Computed properties of RbCdI3 (P63mc)

This crystal was derived from CsCdBr3 (Pm-3m) by replacing Cs by Rb, then relaxing it anew from a structure of space group P63mc, then replacing Br by I.

Structure relaxed by r2SCAN in the program VASP. Also run on that structure: the hybrid HSE06@PBE (GPAW). Relaxed separately: PBEsol (VASP) and the machine-learned potential PET-OMAD-S+D3(BJ).

Computing times, on virtual CPUs of a shared Intel Xeon server
Method | k-points | One run
r2SCAN (VASP) | 4×4×4 | not given
r2SCAN (GPAW) | 4×4×4 | 8.3 min on 8 CPUs
PBEsol (VASP) | 4×4×4 | not given
rSCAN (Quantum ESPRESSO) | 4×4×4 | not given
HSE06@PBE (GPAW) | 2×2×2 | 54 s on 4 CPUs
PET-OMAD-S+D3(BJ) | n/a | under 1 s on 1 CPU
One run is the wall time to compute the 10-atom cell from scratch, at fixed geometry with those k-points, plus any analysis of its bands, orbitals and charges, which differs between methods.

A machine-learned potential finds that this structure, once disturbed, distorts and gains at least 15 meV per atom. The relaxed crystal lies within 0.1 Å of the higher symmetry P63/mmc. In a test of crystals so near a higher symmetry, about one in twenty had stopped over 1 meV per atom short of its minimum. Spin-orbit coupling is left out of the properties listed below, though the crystal holds I. The formation energy's elemental references include the I2 molecule.

The crystal is hexagonal, P63mc (No. 186), with a = 8.276 Å, c = 7.210 Å. Its sites are I 6c (0.1676, 0.3351, 0.131); Cd 2a (0, 0, 0.381); Rb 2b (2/3, 1/3, 0.135). Cd has 6 I at 3.00 Å.

Property | r2SCAN | HSE06@PBE | PBEsol | PET-OMAD-S+D3(BJ)
Band gap (eV) | 2.34 | 2.76 | 1.77 | n/a
Formation energy (eV/atom) | −1.238 | n/a | −1.089 | −1.212
Volume per atom (Å³) | 42.77 | n/a | 40.60 | 37.14
Harmonic-mean electron mass (m_e) | 0.796 | n/a | 0.619 | n/a
Highest TO phonon at Γ (cm⁻¹) | n/a | n/a | 146 | 158

In r2SCAN the gap is nearly direct; the valence edge is mainly I p; the conduction edge is mainly Cd s and I p.

At 0 K, PBEsol finds a vibration that is very soft or unstable.